Rb2CuAgZn2Se4 (C2/m)

This crystal was modelled from RbAgZnSe2 (Cmme) by replacing 50% of the Ag by Cu in an ordered pattern.

Method
HSE06: hybrid DFT (our DFT code), gave the structure
r2SCAN: meta-GGA DFT (our DFT code), relaxed for itself
PET-MAD-S 1.6: machine-learned potential, relaxed for itself
rSCAN: meta-GGA DFT (GPAW), at the HSE06 geometry

Computing times, on virtual CPUs of a shared AMD EPYC server
Method | k-points | One run
HSE06 (our DFT code) | 5×5×4 | 50 s on 6 CPUs
r2SCAN (our DFT code) | 5×5×4 | 77 s on 1 CPU
rSCAN (GPAW) | 5×5×4 | not given
HLE17 (VASP) | 5×5×4 | not given
HISS (our DFT code) | 3×3×3 | 46 s on 2 CPUs
PET-MAD-S 1.6 | n/a | under 1 s on 1 CPU
One run is the wall time to compute the 10-atom cell from scratch, at fixed geometry with those k-points, plus any analysis of its bands, orbitals and charges, which differs between methods. Semilocal runs correct the energies, forces and stresses of HISS (our DFT code) for a coarse k-mesh, and a single run's time leaves them out.

Properties
Band gap (eV): HSE06 gives 2.64, r2SCAN gives 2.09, rSCAN gives 2.02
Formation energy (eV/atom): HSE06 gives −0.843, r2SCAN gives −0.836, PET-MAD-S 1.6 gives −0.849
Volume per atom (Å³): HSE06 gives 27.79, r2SCAN gives 26.91, PET-MAD-S 1.6 gives 26.94
Bulk modulus (GPa): PET-MAD-S 1.6 gives 22
Harmonic-mean electron mass (m_e): r2SCAN gives 0.275
Shear modulus (GPa): PET-MAD-S 1.6 gives 8

Local-orbital LDA in the program CP2K disagrees on the volume per atom, giving 24.78 Å³.

Stability
At 0 K, HSE06 finds no imaginary vibration at the zone centre, though PBEsol in our DFT code finds a vibration that is very soft or unstable.

Structure
The crystal is monoclinic (C2/m). Its primitive cell in POSCAR format:
Rb2CuAgZn2Se4
1.0
3.0805 -7.0359 -0.0691
3.0805 7.0359 0.0691
0 0.0688 6.4123
Zn Se Rb Cu Ag
2 4 2 1 1
Direct
0.7511 0.7511 0.5
0.2489 0.2489 0.5
0.4007 0.5993 0.7149
0.5993 0.4007 0.2851
0.1096 0.8904 0.6992
0.8904 0.1096 0.3008
0.2529 0.7471 0.2489
0.7471 0.2529 0.7511
0.5 0.5 0
0 0 0

Zn has 4 Se at 2.51 Å.